Zr6PtPd (I4/mmm)

The starting structure is a calculated one from the Alexandria database (agm005821027).

Method
r2SCAN: meta-GGA DFT (our DFT code), gave the structure
HSE06: hybrid DFT (our DFT code), at the r2SCAN geometry
PBEsol: plane-wave DFT (our DFT code), relaxed for itself
MACE-MPA-0: machine-learned potential, relaxed for itself

Computing times, on virtual CPUs of a shared AMD EPYC server
Method | k-points | One run
r2SCAN (our DFT code) | 9×9×9 | 85 s on 1 CPU
r2SCAN (VASP) | 9×9×9 | not given
PBEsol (our DFT code) | 9×9×9 | 59 s on 1 CPU
r2SCAN+D3(BJ)-ATM (our DFT code) | 9×9×9 | 56 s on 1 CPU
HSE06 (our DFT code) | 9×9×9 | 74 s on 16 CPUs
HSE12s (our DFT code) | 9×9×9 | 71 s on 16 CPUs
MACE-MPA-0 | n/a | under 1 s on 1 CPU
One run is the wall time to compute the 8-atom cell from scratch, at fixed geometry with those k-points, plus any analysis of its bands, orbitals and charges, which differs between methods.

HSE06 tends to make a metal's bands too wide and its moments too large, so a GGA is often nearer to measurement. The density of states is a broadened average over interpolated bands, and can be 20% or more from the value at the Fermi level itself.

Structure
Tetragonal, I4/mmm (No. 139), with a = 4.715 Å, c = 14.872 Å
Zr 4e (0, 0, 0.2503), 8g (0, 1/2, 0.1123)
Pd 2a (0, 0, 0)
Pt 2b (0, 0, 1/2)

Properties
Property | r2SCAN | HSE06 | PBEsol | MACE-MPA-0
Formation energy (eV/atom) | −0.476 | n/a | −0.465 | −0.446
Volume per atom (Å³) | 20.67 | n/a | 19.97 | 20.82
Bulk modulus (GPa) | n/a | n/a | 125 | 128
Density of states at E_F (states/eV per atom) | 0.75 | 0.63 | 0.76 | n/a
Shear modulus (GPa) | n/a | n/a | 50 | 43
Debye temperature from elasticity (K) | n/a | n/a | 292 | 275
Highest phonon at Γ (cm⁻¹) | n/a | n/a | 218 | 177

It has no band gap in r2SCAN, and the states at the Fermi level are mainly Zr d. It has none in HSE06 or HSE12s either. The force field EAM disagrees on the shear modulus, giving 24 GPa.

Stability
At 0 K, PBEsol finds no imaginary vibration at the zone centre.